Orthorhombic InAlO3 from first principles

InAlO3 was derived from InAlS3 (Cmc21) by replacing S by O.

The geometry is from r2SCAN+D3(BJ) (500 eV cutoff) under symmetry constraints. Values from the hybrid HSE06+D3(BJ) and rVV10 follow a separate relaxation.

Computing times, on virtual CPUs of a shared AMD EPYC server
Method | k-points | One run
r2SCAN+D3(BJ) | 8×5×8 | 63 s on 1 CPU
rVV10 | 8×5×8 | 40 s on 1 CPU
DD-r2SCANH+SOC | 5×3×5 | 3.4 min on 4 CPUs
HSE06+D3(BJ) | 5×3×5 | 83 s on 1 CPU
One run is the wall time to compute the 10-atom cell from scratch, at fixed geometry with those k-points, plus any analysis of its bands, orbitals and charges, which differs between methods. One run of DD-r2SCANH+SOC leaves out the run for its permittivity. Semilocal runs correct the energies, forces and stresses of HSE06+D3(BJ) for a coarse k-mesh, and a single run's time leaves them out.

HSE06+D3(BJ): In tests on layered crystals, this functional made a layer's own lattice about 1% too small, and put the layers about 3% too close. The HSE06+D3(BJ) k-mesh is coarse, which can put its gap about 0.05 eV off.

{"space_group": "Cmc21 (No. 36)", "abc_angstrom": [3.204, 14.838, 5.082], "angles": [90, 90, 90], "sites": [["Al", "4a", 0, 0.5967, 0.4407], ["O", "4a", 0, 0.0652, 0.3201], ["O", "4a", 0, 0.7068, 0.2684], ["O", "4a", 0, 0.3862, 0.279], ["In", "4a", 0, 0.1694, 0.9903]]}

Property | Method and value
Band gap (eV) | r2SCAN+D3(BJ) gives 3.09, HSE06+D3(BJ) gives 4.21, rVV10 gives 2.00
Formation energy (eV/atom) | r2SCAN+D3(BJ) gives −2.481, HSE06+D3(BJ) gives −2.319, rVV10 gives −2.356
Volume per atom (Å³) | r2SCAN+D3(BJ) gives 12.08, HSE06+D3(BJ) gives 11.86, rVV10 gives 12.64
Bulk modulus (GPa) | HSE06+D3(BJ) gives 80, rVV10 gives 71
Harmonic-mean electron mass (m_e) | r2SCAN+D3(BJ) gives 0.324, HSE06+D3(BJ) gives 0.329, rVV10 gives 0.284

In r2SCAN+D3(BJ) the gap is indirect; the valence edge is mainly O p; the conduction edge is mainly In s, O s and Al s. The hybrid DD-r2SCANH+SOC in a DFT program disagrees on the band gap, giving 5.64 eV.

At 0 K, r2SCAN+D3(BJ) finds no imaginary vibration at the zone centre.